Relaxed structures: AuCu3

In AuCu3, one Cu atom in 24 was replaced by Cd or Sb. All runs used one cell of 32 atoms, in which the atoms and the lattice relaxed.

AuCu3 (Pm-3m), relaxed in GAM (VASP):
{"group": "Pm-3m", "cell": {"a": 3.843}, "sites": [["Au", "1a", 0, 0, 0], ["Cu", "3c", 0, 0.5, 0.5]]}

Cd substituting for Cu in AuCu3 (Pm-3m), 1 in 24, relaxed in r2SCAN (our DFT code):
{"group": "P4/mmm", "cell": {"a": 7.542, "c": 7.466}, "sites": [["Au", "4j", 0.2566, 0.2566, 0], ["Au", "4k", 0.2497, 0.2497, 0.5], ["Cd", "1a", 0, 0, 0], ["Cu", "1b", 0, 0, 0.5], ["Cu", "1c", 0.5, 0.5, 0], ["Cu", "1d", 0.5, 0.5, 0.5], ["Cu", "2e", 0, 0.5, 0.5], ["Cu", "2f", 0, 0.5, 0], ["Cu", "8s", 0, 0.2601, 0.2536], ["Cu", "8t", 0.2517, 0.5, 0.2529]]}

Cd substituting for Cu in AuCu3 (Pm-3m), 1 in 24, relaxed in PBEsol (our DFT code):
{"group": "P4/mmm", "cell": {"a": 7.493, "c": 7.433}, "sites": [["Au", "4j", 0.2565, 0.2565, 0], ["Au", "4k", 0.2497, 0.2497, 0.5], ["Cd", "1a", 0, 0, 0], ["Cu", "1b", 0, 0, 0.5], ["Cu", "1c", 0.5, 0.5, 0], ["Cu", "1d", 0.5, 0.5, 0.5], ["Cu", "2e", 0, 0.5, 0.5], ["Cu", "2f", 0, 0.5, 0], ["Cu", "8s", 0, 0.2593, 0.2534], ["Cu", "8t", 0.2516, 0.5, 0.2528]]}

Cd substituting for Cu in AuCu3 (Pm-3m), 1 in 24, relaxed in GAM (VASP):
{"group": "P4/mmm", "cell": {"a": 7.776, "c": 7.662}, "sites": [["Au", "4j", 0.2562, 0.2562, 0], ["Au", "4k", 0.2503, 0.2503, 0.5], ["Cd", "1a", 0, 0, 0], ["Cu", "1b", 0, 0, 0.5], ["Cu", "1c", 0.5, 0.5, 0], ["Cu", "1d", 0.5, 0.5, 0.5], ["Cu", "2e", 0, 0.5, 0.5], ["Cu", "2f", 0, 0.5, 0], ["Cu", "8s", 0, 0.2578, 0.2535], ["Cu", "8t", 0.2518, 0.5, 0.2524]]}

Cd substituting for Cu in AuCu3 (Pm-3m), 1 in 24, relaxed in HSE06 (our DFT code):
{"group": "P4/mmm", "cell": {"a": 7.628, "c": 7.514}, "sites": [["Au", "4j", 0.2563, 0.2563, 0], ["Au", "4k", 0.2501, 0.2501, 0.5], ["Cd", "1a", 0, 0, 0], ["Cu", "1b", 0, 0, 0.5], ["Cu", "1c", 0.5, 0.5, 0], ["Cu", "1d", 0.5, 0.5, 0.5], ["Cu", "2e", 0, 0.5, 0.5], ["Cu", "2f", 0, 0.5, 0], ["Cu", "8s", 0, 0.2586, 0.2538], ["Cu", "8t", 0.2513, 0.5, 0.2526]]}

Sb substituting for Cu in AuCu3 (Pm-3m), 1 in 24, relaxed in r2SCAN (our DFT code):
{"group": "P4/mmm", "cell": {"a": 7.577, "c": 7.473}, "sites": [["Au", "4j", 0.2598, 0.2598, 0], ["Au", "4k", 0.2495, 0.2495, 0.5], ["Cu", "1b", 0, 0, 0.5], ["Cu", "1c", 0.5, 0.5, 0], ["Cu", "1d", 0.5, 0.5, 0.5], ["Cu", "2e", 0, 0.5, 0.5], ["Cu", "2f", 0, 0.5, 0], ["Cu", "8s", 0, 0.2614, 0.2544], ["Cu", "8t", 0.2514, 0.5, 0.2544], ["Sb", "1a", 0, 0, 0]]}

Sb substituting for Cu in AuCu3 (Pm-3m), 1 in 24, relaxed in PBEsol (our DFT code):
{"group": "P4/mmm", "cell": {"a": 7.531, "c": 7.432}, "sites": [["Au", "4j", 0.2595, 0.2595, 0], ["Au", "4k", 0.2497, 0.2497, 0.5], ["Cu", "1b", 0, 0, 0.5], ["Cu", "1c", 0.5, 0.5, 0], ["Cu", "1d", 0.5, 0.5, 0.5], ["Cu", "2e", 0, 0.5, 0.5], ["Cu", "2f", 0, 0.5, 0], ["Cu", "8s", 0, 0.2603, 0.2544], ["Cu", "8t", 0.2513, 0.5, 0.2542], ["Sb", "1a", 0, 0, 0]]}

Sb substituting for Cu in AuCu3 (Pm-3m), 1 in 24, relaxed in GAM (VASP):
{"group": "P4/mmm", "cell": {"a": 7.781, "c": 7.665}, "sites": [["Au", "4j", 0.2579, 0.2579, 0], ["Au", "4k", 0.2499, 0.2499, 0.5], ["Cu", "1b", 0, 0, 0.5], ["Cu", "1c", 0.5, 0.5, 0], ["Cu", "1d", 0.5, 0.5, 0.5], ["Cu", "2e", 0, 0.5, 0.5], ["Cu", "2f", 0, 0.5, 0], ["Cu", "8s", 0, 0.256, 0.2524], ["Cu", "8t", 0.2515, 0.5, 0.2533], ["Sb", "1a", 0, 0, 0]]}

Sb substituting for Cu in AuCu3 (Pm-3m), 1 in 24, relaxed in HSE06 (our DFT code):
{"group": "P4/mmm", "cell": {"a": 7.633, "c": 7.572}, "sites": [["Au", "4j", 0.2596, 0.2596, 0], ["Au", "4k", 0.2503, 0.2503, 0.5], ["Cu", "1b", 0, 0, 0.5], ["Cu", "1c", 0.5, 0.5, 0], ["Cu", "1d", 0.5, 0.5, 0.5], ["Cu", "2e", 0, 0.5, 0.5], ["Cu", "2f", 0, 0.5, 0], ["Cu", "8s", 0, 0.2577, 0.2546], ["Cu", "8t", 0.2503, 0.5, 0.2539], ["Sb", "1a", 0, 0, 0]]}
